Tetragonal Mg5Hf3 from first principles

Mg5Hf3 was built from Mg5Sc3 (I4/mmm) by replacing Sc by Hf.

Method
Our DFT code relaxed the cell in r2SCAN, with our DFT code's soft PAW datasets, plane waves to 500 eV, Gaussian smearing of 0.1 eV. A copy was also relaxed with the hybrid HSE06 (our DFT code), PBEsol (our DFT code) and the machine-learned potential MACE-MPA-0.

Computing times, on virtual CPUs of a shared AMD EPYC server
Method | k-points | One run
r2SCAN (our DFT code) | 8×8×8 | 72 s on 1 CPU
r2SCAN (VASP) | 8×8×8 | not given
PBEsol (our DFT code) | 8×8×8 | 37 s on 1 CPU
LAK (VASP) | 8×8×8 | not given
HSE06 (our DFT code) | 7×7×7 | 54 s on 8 CPUs
MACE-MPA-0 | n/a | under 1 s on 1 CPU
One run is the wall time to compute the 8-atom cell from scratch, at fixed geometry with those k-points, plus any analysis of its bands, orbitals and charges, which differs between methods.

The cell's proportions changed by 49% as it relaxed. A machine-learned potential finds that this structure, once disturbed, distorts and gains at least 44 meV per atom. HSE06 tends to make a metal's bands too wide and its moments too large, so a GGA is often nearer to measurement. The density of states is a broadened average over interpolated bands, and can be 20% or more from the value at the Fermi level itself.

Structure
data_Mg5Hf3
_symmetry_space_group_name_H-M 'I4/mmm'
_symmetry_Int_Tables_number 139
_cell_length_a 4.359
_cell_length_b 4.359
_cell_length_c 18.193
_cell_angle_alpha 90
_cell_angle_beta 90
_cell_angle_gamma 90
loop_
_atom_site_label
_atom_site_fract_x
_atom_site_fract_y
_atom_site_fract_z
Mg1 0 0 0.5
Mg2 0 0.5 0.1243
Hf1 0 0 0
Hf2 0 0 0.2435

Properties
Property | r2SCAN | HSE06 | PBEsol | MACE-MPA-0
Formation energy (eV/atom) | 0.193 | 0.214 | 0.190 | 0.173
Volume per atom (Å³) | 21.61 | 21.82 | 21.16 | 21.97
Bulk modulus (GPa) | n/a | n/a | n/a | 64
Density of states at E_F (states/eV per atom) | 0.88 | 0.73 | 0.94 | n/a

It has no band gap in r2SCAN, and the states at the Fermi level are mainly Hf d. It has none in HSE06 either.

Stability
At 0 K, MACE-MPA-0 finds no imaginary vibration in a supercell of 32 atoms. In r2SCAN it is unstable against its elements.